Computed properties of SrPb2Se3 (Immm)

This crystal was modelled from SrSn2Se3 (Immm) by replacing Sn by Pb.

Method
VASP relaxed the cell in HSE06, with PBE PAW potentials (Se, Sr_sv, Pb_d), a 500 eV cutoff, Gaussian smearing of 0.02 eV, 25% exact exchange screened at 0.2 1/Å, and energies, forces and stresses corrected to twice the k-points along each axis by r2SCAN's change. A copy was also relaxed with r2SCAN (VASP), the machine-learned potential PET-OMAD-S and revTPSS (VASP).

Computing times, on virtual CPUs of a shared Intel Xeon server
Method | k-points | One run
HSE06 (VASP) | 4×4×4 | 8.7 min on 16 CPUs
r2SCAN (VASP) | 6×6×6 | 4.5 min on 1 CPU
revTPSS (VASP) | 6×6×6 | 3.2 min on 2 CPUs
OFR2 (VASP) | 6×6×6 | 2.3 min on 1 CPU
DD-RSH-CAM (VASP) | 3×3×3 | 2.5 min on 6 CPUs
PET-OMAD-S | n/a | under 1 s on 1 CPU
One run is the wall time to compute the 6-atom cell from scratch, at fixed geometry with those k-points, plus any analysis of its bands, orbitals and charges, which differs between methods. One run of DD-RSH-CAM (VASP) leaves out the run for its permittivity. Semilocal runs correct the energies, forces and stresses of HSE06 (VASP) for a coarse k-mesh, and a single run's time leaves them out.

Spin-orbit coupling is left out of the properties listed below, though the crystal holds Pb. The HSE06 k-mesh is coarse, which can put its gap about 0.05 eV off.

Properties
Property | Method and value
Band gap (eV) | HSE06 gives 1.85, r2SCAN gives 1.65, revTPSS gives 1.40
Formation energy (eV/atom) | HSE06 gives −1.160, r2SCAN gives −1.242, PET-OMAD-S gives −1.044, revTPSS gives −1.100
Volume per atom (Å³) | HSE06 gives 29.92, r2SCAN gives 30.05, PET-OMAD-S gives 29.03, revTPSS gives 29.92
Bulk modulus (GPa) | PET-OMAD-S gives 46
Harmonic-mean electron mass (m_e) | r2SCAN gives 0.223, revTPSS gives 0.216
Harmonic-mean hole mass (m_e) | r2SCAN gives 0.27, revTPSS gives 0.27

In HSE06 the gap is indirect; the conduction edge is mainly Pb p.

Stability
At 0 K, PBEsol in the program VASP finds no imaginary vibration at the zone centre.

Structure
The crystal is orthorhombic, Immm (No. 71), with a = 4.392 Å, b = 6.196 Å, c = 13.193 Å. Its sites are Se 2d (0, 1/2, 0), 4j (1/2, 0, 0.1678); Sr 2a (0, 0, 0); Pb 4i (0, 0, 0.3334). Sr has 6 Se at 3.10 to 3.12 Å; Pb has 6 Se at 3.10 to 3.11 Å.